Mn2CrIr2CuGa2 (P-4m2)

Mn2CrIr2CuGa2 was modelled from Ti2CrIr2CuGa2 (P-4m2) by replacing Ti by Mn.

How was it computed?
Structure relaxed by PBEsol in the program GPAW. Also run on that structure: r2SCAN (VASP). Relaxed separately: the machine-learned potential MACE-MPA-0.

Computing times, on virtual CPUs of a shared Intel Xeon server
Method | k-points | One run
PBEsol (GPAW) | 9×9×6 | 2.7 min on 8 CPUs
r2SCAN (VASP) | 9×9×6 | not given
v2-sregTM (VASP) | 9×9×6 | not given
MACE-MPA-0 | n/a | under 1 s on 1 CPU
PBEsol+DMFT (w2dynamics) | 10×10×8 | not given
One run is the wall time to compute the 8-atom cell from scratch, at fixed geometry with those k-points, plus any analysis of its bands, orbitals and charges, which differs between methods. DMFT's k-points and times are for primitive cells, which can have fewer atoms, and one run covers its bands and all the iterations of its loop.

The formation energy's elemental references include antiferromagnetic fcc Mn. The density of states is a broadened average over interpolated bands, and can be 20% or more from the value at the Fermi level itself. The spins were started parallel, and another order may lie lower.

Where are the atoms?
The crystal is tetragonal (P-4m2). Its primitive cell in JSON:
{"lattice_angstrom": [[4.1693, 0.0, 0.0], [0.0, 0.0, -4.1693], [0.0, 6.0321, 0.0]], "species": ["Mn", "Mn", "Cr", "Cu", "Ga", "Ga", "Ir", "Ir"], "fractional": [[0.5, 0.0, 0.2448], [0.0, 0.5, 0.7552], [0.0, 0.0, 0.0], [0.5, 0.5, 0.5], [0.5, 0.0, 0.7443], [0.0, 0.5, 0.2557], [0.5, 0.5, 0.0], [0.0, 0.0, 0.5]]}

What is known of its stability?
At 0 K, MACE-MPA-0 finds it unstable, with imaginary vibration in a supercell of 64 atoms (down to 32i cm⁻¹).

What does the calculation predict?
Property | Method and value
Formation energy (eV/atom) | MACE-MPA-0 gives −0.240
Spin moment per atom (μB) | r2SCAN gives 1.37
Volume per atom (Å³) | MACE-MPA-0 gives 13.80
Bulk modulus (GPa) | MACE-MPA-0 gives 169
Density of states at E_F (states/eV per atom) | r2SCAN gives 0.53

Dynamical mean-field theory (PBEsol+DMFT in w2dynamics; U = 4.5 eV and J = 0.7 eV on Cr d; U = 6 eV and J = 0.76 eV on Mn d) describes the paramagnet at 600 K. Such results depend on U and J. The paramagnet is a bad metal, in which d electrons of Mn scatter too strongly to form quasiparticles, so it has no mass enhancement. It has unscreened d moments of up to 3.3 μB.